Relaxed structures: GeSi10C

Biaxial strain was applied to GeSi10C in the (0001) plane. Positive strain is tensile. Indices refer to the conventional cell of the ordered crystal (P3m1). The atoms and the rest of the lattice relaxed, so that the only stress is the imposed one.

GeSi10C (P3m1), relaxed in PBEsol (our DFT code):
{"group": "P3m1", "cell": {"a": 3.74, "c": 18.433}, "sites": [["C", "1b", "1/3", "2/3", 0.912], ["Ge", "1c", "2/3", "1/3", 0.07], ["Si", "1a", 0, 0, 0.1179], ["Si", "1a", 0, 0, 0.2449], ["Si", "1a", 0, 0, 0.6348], ["Si", "1a", 0, 0, 0.7619], ["Si", "1b", "1/3", "2/3", 0.2899], ["Si", "1b", "1/3", "2/3", 0.4172], ["Si", "1b", "1/3", "2/3", 0.8084], ["Si", "1c", "2/3", "1/3", 0.4624], ["Si", "1c", "2/3", "1/3", 0.5897], ["Si", "1c", "2/3", "1/3", 0.9411]]}

GeSi10C (P3m1), relaxed in AM05 (VASP):
{"group": "P3m1", "cell": {"a": 3.742, "c": 18.437}, "sites": [["C", "1b", "1/3", "2/3", 0.912], ["Ge", "1c", "2/3", "1/3", 0.0702], ["Si", "1a", 0, 0, 0.1179], ["Si", "1a", 0, 0, 0.2449], ["Si", "1a", 0, 0, 0.6347], ["Si", "1a", 0, 0, 0.7618], ["Si", "1b", "1/3", "2/3", 0.2899], ["Si", "1b", "1/3", "2/3", 0.4172], ["Si", "1b", "1/3", "2/3", 0.8084], ["Si", "1c", "2/3", "1/3", 0.4623], ["Si", "1c", "2/3", "1/3", 0.5896], ["Si", "1c", "2/3", "1/3", 0.9411]]}

GeSi10C (P3m1), relaxed in SOGGA (VASP):
{"group": "P3m1", "cell": {"a": 3.727, "c": 18.405}, "sites": [["C", "1b", "1/3", "2/3", 0.9125], ["Ge", "1c", "2/3", "1/3", 0.0694], ["Si", "1a", 0, 0, 0.1177], ["Si", "1a", 0, 0, 0.2445], ["Si", "1a", 0, 0, 0.6352], ["Si", "1a", 0, 0, 0.762], ["Si", "1b", "1/3", "2/3", 0.29], ["Si", "1b", "1/3", "2/3", 0.4171], ["Si", "1b", "1/3", "2/3", 0.8089], ["Si", "1c", "2/3", "1/3", 0.4626], ["Si", "1c", "2/3", "1/3", 0.5897], ["Si", "1c", "2/3", "1/3", 0.9406]]}

GeSi10C (P3m1), relaxed in LAK (VASP):
{"group": "P3m1", "cell": {"a": 3.775, "c": 18.53}, "sites": [["C", "1b", "1/3", "2/3", 0.9103], ["Ge", "1c", "2/3", "1/3", 0.0713], ["Si", "1a", 0, 0, 0.1193], ["Si", "1a", 0, 0, 0.2462], ["Si", "1a", 0, 0, 0.6338], ["Si", "1a", 0, 0, 0.761], ["Si", "1b", "1/3", "2/3", 0.2904], ["Si", "1b", "1/3", "2/3", 0.4178], ["Si", "1b", "1/3", "2/3", 0.8068], ["Si", "1c", "2/3", "1/3", 0.4622], ["Si", "1c", "2/3", "1/3", 0.5895], ["Si", "1c", "2/3", "1/3", 0.9414]]}

GeSi10C (P3m1), relaxed in HSE12s (our DFT code):
{"group": "P3m1", "cell": {"a": 3.738, "c": 18.427}, "sites": [["C", "1b", "1/3", "2/3", 0.9107], ["Ge", "1c", "2/3", "1/3", 0.0713], ["Si", "1a", 0, 0, 0.1182], ["Si", "1a", 0, 0, 0.2454], ["Si", "1a", 0, 0, 0.6341], ["Si", "1a", 0, 0, 0.7615], ["Si", "1b", "1/3", "2/3", 0.29], ["Si", "1b", "1/3", "2/3", 0.4175], ["Si", "1b", "1/3", "2/3", 0.8069], ["Si", "1c", "2/3", "1/3", 0.4622], ["Si", "1c", "2/3", "1/3", 0.5897], ["Si", "1c", "2/3", "1/3", 0.9423]]}

GeSi10C (P3m1), relaxed in LDA (CP2K):
{"group": "P3m1", "cell": {"a": 3.707, "c": 18.269}, "sites": [["C", "1b", "1/3", "2/3", 0.9118], ["Ge", "1c", "2/3", "1/3", 0.0704], ["Si", "1a", 0, 0, 0.1177], ["Si", "1a", 0, 0, 0.2447], ["Si", "1a", 0, 0, 0.6347], ["Si", "1a", 0, 0, 0.7619], ["Si", "1b", "1/3", "2/3", 0.2898], ["Si", "1b", "1/3", "2/3", 0.4172], ["Si", "1b", "1/3", "2/3", 0.8083], ["Si", "1c", "2/3", "1/3", 0.4623], ["Si", "1c", "2/3", "1/3", 0.5896], ["Si", "1c", "2/3", "1/3", 0.9415]]}

GeSi10C (P3m1), -1% biaxial strain in the (0001) plane, relaxed in r2SCAN (our DFT code):
{"group": "P3m1", "cell": {"a": 3.714, "c": 18.521}, "sites": [["C", "1b", "1/3", "2/3", 0.9117], ["Ge", "1c", "2/3", "1/3", 0.07], ["Si", "1a", 0, 0, 0.1181], ["Si", "1a", 0, 0, 0.2446], ["Si", "1a", 0, 0, 0.635], ["Si", "1a", 0, 0, 0.7616], ["Si", "1b", "1/3", "2/3", 0.2901], ["Si", "1b", "1/3", "2/3", 0.417], ["Si", "1b", "1/3", "2/3", 0.8085], ["Si", "1c", "2/3", "1/3", 0.4626], ["Si", "1c", "2/3", "1/3", 0.5894], ["Si", "1c", "2/3", "1/3", 0.9417]]}

GeSi10C (P3m1), -1% biaxial strain in the (0001) plane, relaxed in PBEsol (our DFT code):
{"group": "P3m1", "cell": {"a": 3.703, "c": 18.515}, "sites": [["C", "1b", "1/3", "2/3", 0.9122], ["Ge", "1c", "2/3", "1/3", 0.069], ["Si", "1a", 0, 0, 0.118], ["Si", "1a", 0, 0, 0.2443], ["Si", "1a", 0, 0, 0.6355], ["Si", "1a", 0, 0, 0.7618], ["Si", "1b", "1/3", "2/3", 0.2903], ["Si", "1b", "1/3", "2/3", 0.4168], ["Si", "1b", "1/3", "2/3", 0.8091], ["Si", "1c", "2/3", "1/3", 0.4629], ["Si", "1c", "2/3", "1/3", 0.5895], ["Si", "1c", "2/3", "1/3", 0.9406]]}

GeSi10C (P3m1), -1% biaxial strain in the (0001) plane, relaxed in AM05 (VASP):
{"group": "P3m1", "cell": {"a": 3.704, "c": 18.516}, "sites": [["C", "1b", "1/3", "2/3", 0.9122], ["Ge", "1c", "2/3", "1/3", 0.0691], ["Si", "1a", 0, 0, 0.118], ["Si", "1a", 0, 0, 0.2442], ["Si", "1a", 0, 0, 0.6355], ["Si", "1a", 0, 0, 0.7618], ["Si", "1b", "1/3", "2/3", 0.2903], ["Si", "1b", "1/3", "2/3", 0.4168], ["Si", "1b", "1/3", "2/3", 0.8091], ["Si", "1c", "2/3", "1/3", 0.4629], ["Si", "1c", "2/3", "1/3", 0.5895], ["Si", "1c", "2/3", "1/3", 0.9407]]}

GeSi10C (P3m1), -1% biaxial strain in the (0001) plane, relaxed in SOGGA (VASP):
{"group": "P3m1", "cell": {"a": 3.689, "c": 18.493}, "sites": [["C", "1b", "1/3", "2/3", 0.9126], ["Ge", "1c", "2/3", "1/3", 0.0686], ["Si", "1a", 0, 0, 0.1179], ["Si", "1a", 0, 0, 0.244], ["Si", "1a", 0, 0, 0.6357], ["Si", "1a", 0, 0, 0.7618], ["Si", "1b", "1/3", "2/3", 0.2903], ["Si", "1b", "1/3", "2/3", 0.4167], ["Si", "1b", "1/3", "2/3", 0.8094], ["Si", "1c", "2/3", "1/3", 0.463], ["Si", "1c", "2/3", "1/3", 0.5894], ["Si", "1c", "2/3", "1/3", 0.9405]]}

GeSi10C (P3m1), -1% biaxial strain in the (0001) plane, relaxed in LAK (VASP):
{"group": "P3m1", "cell": {"a": 3.738, "c": 18.594}, "sites": [["C", "1b", "1/3", "2/3", 0.9104], ["Ge", "1c", "2/3", "1/3", 0.0707], ["Si", "1a", 0, 0, 0.1195], ["Si", "1a", 0, 0, 0.2458], ["Si", "1a", 0, 0, 0.6342], ["Si", "1a", 0, 0, 0.7608], ["Si", "1b", "1/3", "2/3", 0.2907], ["Si", "1b", "1/3", "2/3", 0.4175], ["Si", "1b", "1/3", "2/3", 0.8072], ["Si", "1c", "2/3", "1/3", 0.4625], ["Si", "1c", "2/3", "1/3", 0.5893], ["Si", "1c", "2/3", "1/3", 0.9413]]}

GeSi10C (P3m1), -1% biaxial strain in the (0001) plane, relaxed in HSE12s (our DFT code):
{"group": "P3m1", "cell": {"a": 3.701, "c": 18.501}, "sites": [["C", "1b", "1/3", "2/3", 0.9109], ["Ge", "1c", "2/3", "1/3", 0.0707], ["Si", "1a", 0, 0, 0.1184], ["Si", "1a", 0, 0, 0.2449], ["Si", "1a", 0, 0, 0.6346], ["Si", "1a", 0, 0, 0.7613], ["Si", "1b", "1/3", "2/3", 0.2903], ["Si", "1b", "1/3", "2/3", 0.4172], ["Si", "1b", "1/3", "2/3", 0.8074], ["Si", "1c", "2/3", "1/3", 0.4625], ["Si", "1c", "2/3", "1/3", 0.5894], ["Si", "1c", "2/3", "1/3", 0.9424]]}

GeSi10C (P3m1), -1% biaxial strain in the (0001) plane, relaxed in LDA (CP2K):
{"group": "P3m1", "cell": {"a": 3.67, "c": 18.346}, "sites": [["C", "1b", "1/3", "2/3", 0.9119], ["Ge", "1c", "2/3", "1/3", 0.0697], ["Si", "1a", 0, 0, 0.1178], ["Si", "1a", 0, 0, 0.2442], ["Si", "1a", 0, 0, 0.6353], ["Si", "1a", 0, 0, 0.7618], ["Si", "1b", "1/3", "2/3", 0.2901], ["Si", "1b", "1/3", "2/3", 0.4168], ["Si", "1b", "1/3", "2/3", 0.8088], ["Si", "1c", "2/3", "1/3", 0.4627], ["Si", "1c", "2/3", "1/3", 0.5894], ["Si", "1c", "2/3", "1/3", 0.9414]]}

GeSi10C (P3m1), -2% biaxial strain in the (0001) plane, relaxed in r2SCAN (our DFT code):
{"group": "P3m1", "cell": {"a": 3.676, "c": 18.597}, "sites": [["C", "1b", "1/3", "2/3", 0.9118], ["Ge", "1c", "2/3", "1/3", 0.0693], ["Si", "1a", 0, 0, 0.1182], ["Si", "1a", 0, 0, 0.2441], ["Si", "1a", 0, 0, 0.6355], ["Si", "1a", 0, 0, 0.7614], ["Si", "1b", "1/3", "2/3", 0.2904], ["Si", "1b", "1/3", "2/3", 0.4166], ["Si", "1b", "1/3", "2/3", 0.809], ["Si", "1c", "2/3", "1/3", 0.463], ["Si", "1c", "2/3", "1/3", 0.5891], ["Si", "1c", "2/3", "1/3", 0.9416]]}

GeSi10C (P3m1), -2% biaxial strain in the (0001) plane, relaxed in PBEsol (our DFT code):
{"group": "P3m1", "cell": {"a": 3.665, "c": 18.601}, "sites": [["C", "1b", "1/3", "2/3", 0.9122], ["Ge", "1c", "2/3", "1/3", 0.0683], ["Si", "1a", 0, 0, 0.1182], ["Si", "1a", 0, 0, 0.2438], ["Si", "1a", 0, 0, 0.636], ["Si", "1a", 0, 0, 0.7616], ["Si", "1b", "1/3", "2/3", 0.2907], ["Si", "1b", "1/3", "2/3", 0.4165], ["Si", "1b", "1/3", "2/3", 0.8095], ["Si", "1c", "2/3", "1/3", 0.4634], ["Si", "1c", "2/3", "1/3", 0.5892], ["Si", "1c", "2/3", "1/3", 0.9406]]}

GeSi10C (P3m1), -2% biaxial strain in the (0001) plane, relaxed in AM05 (VASP):
{"group": "P3m1", "cell": {"a": 3.667, "c": 18.601}, "sites": [["C", "1b", "1/3", "2/3", 0.9123], ["Ge", "1c", "2/3", "1/3", 0.0684], ["Si", "1a", 0, 0, 0.1182], ["Si", "1a", 0, 0, 0.2437], ["Si", "1a", 0, 0, 0.636], ["Si", "1a", 0, 0, 0.7616], ["Si", "1b", "1/3", "2/3", 0.2906], ["Si", "1b", "1/3", "2/3", 0.4165], ["Si", "1b", "1/3", "2/3", 0.8096], ["Si", "1c", "2/3", "1/3", 0.4633], ["Si", "1c", "2/3", "1/3", 0.5892], ["Si", "1c", "2/3", "1/3", 0.9406]]}

GeSi10C (P3m1), -2% biaxial strain in the (0001) plane, relaxed in SOGGA (VASP):
{"group": "P3m1", "cell": {"a": 3.652, "c": 18.586}, "sites": [["C", "1b", "1/3", "2/3", 0.9127], ["Ge", "1c", "2/3", "1/3", 0.0677], ["Si", "1a", 0, 0, 0.1182], ["Si", "1a", 0, 0, 0.2435], ["Si", "1a", 0, 0, 0.6364], ["Si", "1a", 0, 0, 0.7617], ["Si", "1b", "1/3", "2/3", 0.2907], ["Si", "1b", "1/3", "2/3", 0.4163], ["Si", "1b", "1/3", "2/3", 0.81], ["Si", "1c", "2/3", "1/3", 0.4635], ["Si", "1c", "2/3", "1/3", 0.5891], ["Si", "1c", "2/3", "1/3", 0.9402]]}

GeSi10C (P3m1), -2% biaxial strain in the (0001) plane, relaxed in LAK (VASP):
{"group": "P3m1", "cell": {"a": 3.7, "c": 18.661}, "sites": [["C", "1b", "1/3", "2/3", 0.9105], ["Ge", "1c", "2/3", "1/3", 0.0701], ["Si", "1a", 0, 0, 0.1197], ["Si", "1a", 0, 0, 0.2454], ["Si", "1a", 0, 0, 0.6347], ["Si", "1a", 0, 0, 0.7607], ["Si", "1b", "1/3", "2/3", 0.291], ["Si", "1b", "1/3", "2/3", 0.4172], ["Si", "1b", "1/3", "2/3", 0.8076], ["Si", "1c", "2/3", "1/3", 0.4629], ["Si", "1c", "2/3", "1/3", 0.5891], ["Si", "1c", "2/3", "1/3", 0.9411]]}

GeSi10C (P3m1), -2% biaxial strain in the (0001) plane, relaxed in HSE12s (our DFT code):
{"group": "P3m1", "cell": {"a": 3.663, "c": 18.577}, "sites": [["C", "1b", "1/3", "2/3", 0.9111], ["Ge", "1c", "2/3", "1/3", 0.07], ["Si", "1a", 0, 0, 0.1186], ["Si", "1a", 0, 0, 0.2444], ["Si", "1a", 0, 0, 0.6351], ["Si", "1a", 0, 0, 0.7611], ["Si", "1b", "1/3", "2/3", 0.2906], ["Si", "1b", "1/3", "2/3", 0.4168], ["Si", "1b", "1/3", "2/3", 0.8079], ["Si", "1c", "2/3", "1/3", 0.4629], ["Si", "1c", "2/3", "1/3", 0.5891], ["Si", "1c", "2/3", "1/3", 0.9424]]}

GeSi10C (P3m1), -2% biaxial strain in the (0001) plane, relaxed in LDA (CP2K):
{"group": "P3m1", "cell": {"a": 3.633, "c": 18.428}, "sites": [["C", "1b", "1/3", "2/3", 0.9121], ["Ge", "1c", "2/3", "1/3", 0.0687], ["Si", "1a", 0, 0, 0.118], ["Si", "1a", 0, 0, 0.2437], ["Si", "1a", 0, 0, 0.636], ["Si", "1a", 0, 0, 0.7617], ["Si", "1b", "1/3", "2/3", 0.2905], ["Si", "1b", "1/3", "2/3", 0.4164], ["Si", "1b", "1/3", "2/3", 0.8095], ["Si", "1c", "2/3", "1/3", 0.4633], ["Si", "1c", "2/3", "1/3", 0.5892], ["Si", "1c", "2/3", "1/3", 0.941]]}

GeSi10C (P3m1), -3% biaxial strain in the (0001) plane, relaxed in r2SCAN (our DFT code):
{"group": "P3m1", "cell": {"a": 3.639, "c": 18.676}, "sites": [["C", "1b", "1/3", "2/3", 0.9119], ["Ge", "1c", "2/3", "1/3", 0.0686], ["Si", "1a", 0, 0, 0.1184], ["Si", "1a", 0, 0, 0.2436], ["Si", "1a", 0, 0, 0.636], ["Si", "1a", 0, 0, 0.7613], ["Si", "1b", "1/3", "2/3", 0.2908], ["Si", "1b", "1/3", "2/3", 0.4163], ["Si", "1b", "1/3", "2/3", 0.8095], ["Si", "1c", "2/3", "1/3", 0.4634], ["Si", "1c", "2/3", "1/3", 0.5889], ["Si", "1c", "2/3", "1/3", 0.9415]]}

GeSi10C (P3m1), -3% biaxial strain in the (0001) plane, relaxed in PBEsol (our DFT code):
{"group": "P3m1", "cell": {"a": 3.628, "c": 18.701}, "sites": [["C", "1b", "1/3", "2/3", 0.9123], ["Ge", "1c", "2/3", "1/3", 0.0672], ["Si", "1a", 0, 0, 0.1186], ["Si", "1a", 0, 0, 0.2433], ["Si", "1a", 0, 0, 0.6368], ["Si", "1a", 0, 0, 0.7614], ["Si", "1b", "1/3", "2/3", 0.2911], ["Si", "1b", "1/3", "2/3", 0.4161], ["Si", "1b", "1/3", "2/3", 0.8103], ["Si", "1c", "2/3", "1/3", 0.4639], ["Si", "1c", "2/3", "1/3", 0.5889], ["Si", "1c", "2/3", "1/3", 0.9401]]}

GeSi10C (P3m1), -3% biaxial strain in the (0001) plane, relaxed in AM05 (VASP):
{"group": "P3m1", "cell": {"a": 3.629, "c": 18.691}, "sites": [["C", "1b", "1/3", "2/3", 0.9124], ["Ge", "1c", "2/3", "1/3", 0.0675], ["Si", "1a", 0, 0, 0.1184], ["Si", "1a", 0, 0, 0.2432], ["Si", "1a", 0, 0, 0.6367], ["Si", "1a", 0, 0, 0.7614], ["Si", "1b", "1/3", "2/3", 0.291], ["Si", "1b", "1/3", "2/3", 0.4161], ["Si", "1b", "1/3", "2/3", 0.8102], ["Si", "1c", "2/3", "1/3", 0.4638], ["Si", "1c", "2/3", "1/3", 0.5889], ["Si", "1c", "2/3", "1/3", 0.9404]]}

GeSi10C (P3m1), -3% biaxial strain in the (0001) plane, relaxed in SOGGA (VASP):
{"group": "P3m1", "cell": {"a": 3.615, "c": 18.695}, "sites": [["C", "1b", "1/3", "2/3", 0.9128], ["Ge", "1c", "2/3", "1/3", 0.0666], ["Si", "1a", 0, 0, 0.1186], ["Si", "1a", 0, 0, 0.243], ["Si", "1a", 0, 0, 0.6372], ["Si", "1a", 0, 0, 0.7614], ["Si", "1b", "1/3", "2/3", 0.2912], ["Si", "1b", "1/3", "2/3", 0.4159], ["Si", "1b", "1/3", "2/3", 0.8108], ["Si", "1c", "2/3", "1/3", 0.4641], ["Si", "1c", "2/3", "1/3", 0.5888], ["Si", "1c", "2/3", "1/3", 0.9397]]}

GeSi10C (P3m1), -3% biaxial strain in the (0001) plane, relaxed in LAK (VASP):
{"group": "P3m1", "cell": {"a": 3.662, "c": 18.733}, "sites": [["C", "1b", "1/3", "2/3", 0.9106], ["Ge", "1c", "2/3", "1/3", 0.0694], ["Si", "1a", 0, 0, 0.1199], ["Si", "1a", 0, 0, 0.245], ["Si", "1a", 0, 0, 0.6351], ["Si", "1a", 0, 0, 0.7605], ["Si", "1b", "1/3", "2/3", 0.2913], ["Si", "1b", "1/3", "2/3", 0.4169], ["Si", "1b", "1/3", "2/3", 0.8081], ["Si", "1c", "2/3", "1/3", 0.4633], ["Si", "1c", "2/3", "1/3", 0.5889], ["Si", "1c", "2/3", "1/3", 0.941]]}

GeSi10C (P3m1), -3% biaxial strain in the (0001) plane, relaxed in HSE12s (our DFT code):
{"group": "P3m1", "cell": {"a": 3.626, "c": 18.643}, "sites": [["C", "1b", "1/3", "2/3", 0.9113], ["Ge", "1c", "2/3", "1/3", 0.0695], ["Si", "1a", 0, 0, 0.1186], ["Si", "1a", 0, 0, 0.2439], ["Si", "1a", 0, 0, 0.6355], ["Si", "1a", 0, 0, 0.761], ["Si", "1b", "1/3", "2/3", 0.2908], ["Si", "1b", "1/3", "2/3", 0.4164], ["Si", "1b", "1/3", "2/3", 0.8084], ["Si", "1c", "2/3", "1/3", 0.4633], ["Si", "1c", "2/3", "1/3", 0.5889], ["Si", "1c", "2/3", "1/3", 0.9424]]}

GeSi10C (P3m1), -3% biaxial strain in the (0001) plane, relaxed in LDA (CP2K):
{"group": "P3m1", "cell": {"a": 3.596, "c": 18.512}, "sites": [["C", "1b", "1/3", "2/3", 0.9122], ["Ge", "1c", "2/3", "1/3", 0.068], ["Si", "1a", 0, 0, 0.1182], ["Si", "1a", 0, 0, 0.2432], ["Si", "1a", 0, 0, 0.6365], ["Si", "1a", 0, 0, 0.7615], ["Si", "1b", "1/3", "2/3", 0.2909], ["Si", "1b", "1/3", "2/3", 0.4161], ["Si", "1b", "1/3", "2/3", 0.81], ["Si", "1c", "2/3", "1/3", 0.4637], ["Si", "1c", "2/3", "1/3", 0.5889], ["Si", "1c", "2/3", "1/3", 0.9409]]}

GeSi10C (P3m1), -3% biaxial strain in the (0001) plane, other dimensions held, relaxed in r2SCAN (our DFT code):
{"group": "P3m1", "cell": {"a": 3.639, "c": 18.447}, "sites": [["C", "1b", "1/3", "2/3", 0.9124], ["Ge", "1c", "2/3", "1/3", 0.0689], ["Si", "1a", 0, 0, 0.1182], ["Si", "1a", 0, 0, 0.2438], ["Si", "1a", 0, 0, 0.6357], ["Si", "1a", 0, 0, 0.7613], ["Si", "1b", "1/3", "2/3", 0.2905], ["Si", "1b", "1/3", "2/3", 0.4164], ["Si", "1b", "1/3", "2/3", 0.8093], ["Si", "1c", "2/3", "1/3", 0.4631], ["Si", "1c", "2/3", "1/3", 0.589], ["Si", "1c", "2/3", "1/3", 0.9415]]}

GeSi10C (P3m1), -3% biaxial strain in the (0001) plane, other dimensions held, relaxed in PBEsol (our DFT code):
{"group": "P3m1", "cell": {"a": 3.628, "c": 18.433}, "sites": [["C", "1b", "1/3", "2/3", 0.9128], ["Ge", "1c", "2/3", "1/3", 0.0678], ["Si", "1a", 0, 0, 0.1182], ["Si", "1a", 0, 0, 0.2435], ["Si", "1a", 0, 0, 0.6362], ["Si", "1a", 0, 0, 0.7615], ["Si", "1b", "1/3", "2/3", 0.2907], ["Si", "1b", "1/3", "2/3", 0.4163], ["Si", "1b", "1/3", "2/3", 0.8099], ["Si", "1c", "2/3", "1/3", 0.4635], ["Si", "1c", "2/3", "1/3", 0.5891], ["Si", "1c", "2/3", "1/3", 0.9404]]}

GeSi10C (P3m1), -3% biaxial strain in the (0001) plane, other dimensions held, relaxed in AM05 (VASP):
{"group": "P3m1", "cell": {"a": 3.629, "c": 18.437}, "sites": [["C", "1b", "1/3", "2/3", 0.9129], ["Ge", "1c", "2/3", "1/3", 0.0679], ["Si", "1a", 0, 0, 0.1181], ["Si", "1a", 0, 0, 0.2434], ["Si", "1a", 0, 0, 0.6362], ["Si", "1a", 0, 0, 0.7615], ["Si", "1b", "1/3", "2/3", 0.2907], ["Si", "1b", "1/3", "2/3", 0.4162], ["Si", "1b", "1/3", "2/3", 0.8099], ["Si", "1c", "2/3", "1/3", 0.4635], ["Si", "1c", "2/3", "1/3", 0.5891], ["Si", "1c", "2/3", "1/3", 0.9405]]}

GeSi10C (P3m1), -3% biaxial strain in the (0001) plane, other dimensions held, relaxed in SOGGA (VASP):
{"group": "P3m1", "cell": {"a": 3.615, "c": 18.404}, "sites": [["C", "1b", "1/3", "2/3", 0.9135], ["Ge", "1c", "2/3", "1/3", 0.0669], ["Si", "1a", 0, 0, 0.1182], ["Si", "1a", 0, 0, 0.2432], ["Si", "1a", 0, 0, 0.6368], ["Si", "1a", 0, 0, 0.7617], ["Si", "1b", "1/3", "2/3", 0.2909], ["Si", "1b", "1/3", "2/3", 0.4162], ["Si", "1b", "1/3", "2/3", 0.8106], ["Si", "1c", "2/3", "1/3", 0.4637], ["Si", "1c", "2/3", "1/3", 0.589], ["Si", "1c", "2/3", "1/3", 0.9395]]}

GeSi10C (P3m1), -3% biaxial strain in the (0001) plane, other dimensions held, relaxed in LAK (VASP):
{"group": "P3m1", "cell": {"a": 3.662, "c": 18.529}, "sites": [["C", "1b", "1/3", "2/3", 0.911], ["Ge", "1c", "2/3", "1/3", 0.0696], ["Si", "1a", 0, 0, 0.1197], ["Si", "1a", 0, 0, 0.2452], ["Si", "1a", 0, 0, 0.6349], ["Si", "1a", 0, 0, 0.7606], ["Si", "1b", "1/3", "2/3", 0.2911], ["Si", "1b", "1/3", "2/3", 0.417], ["Si", "1b", "1/3", "2/3", 0.8079], ["Si", "1c", "2/3", "1/3", 0.463], ["Si", "1c", "2/3", "1/3", 0.589], ["Si", "1c", "2/3", "1/3", 0.941]]}

GeSi10C (P3m1), -3% biaxial strain in the (0001) plane, other dimensions held, relaxed in HSE12s (our DFT code):
{"group": "P3m1", "cell": {"a": 3.626, "c": 18.426}, "sites": [["C", "1b", "1/3", "2/3", 0.9117], ["Ge", "1c", "2/3", "1/3", 0.0696], ["Si", "1a", 0, 0, 0.1186], ["Si", "1a", 0, 0, 0.2441], ["Si", "1a", 0, 0, 0.6353], ["Si", "1a", 0, 0, 0.761], ["Si", "1b", "1/3", "2/3", 0.2906], ["Si", "1b", "1/3", "2/3", 0.4165], ["Si", "1b", "1/3", "2/3", 0.8083], ["Si", "1c", "2/3", "1/3", 0.4631], ["Si", "1c", "2/3", "1/3", 0.5889], ["Si", "1c", "2/3", "1/3", 0.9423]]}

GeSi10C (P3m1), -3% biaxial strain in the (0001) plane, other dimensions held, relaxed in LDA (CP2K):
{"group": "P3m1", "cell": {"a": 3.596, "c": 18.27}, "sites": [["C", "1b", "1/3", "2/3", 0.9127], ["Ge", "1c", "2/3", "1/3", 0.0683], ["Si", "1a", 0, 0, 0.118], ["Si", "1a", 0, 0, 0.2434], ["Si", "1a", 0, 0, 0.6362], ["Si", "1a", 0, 0, 0.7616], ["Si", "1b", "1/3", "2/3", 0.2906], ["Si", "1b", "1/3", "2/3", 0.4162], ["Si", "1b", "1/3", "2/3", 0.8098], ["Si", "1c", "2/3", "1/3", 0.4634], ["Si", "1c", "2/3", "1/3", 0.5891], ["Si", "1c", "2/3", "1/3", 0.9409]]}
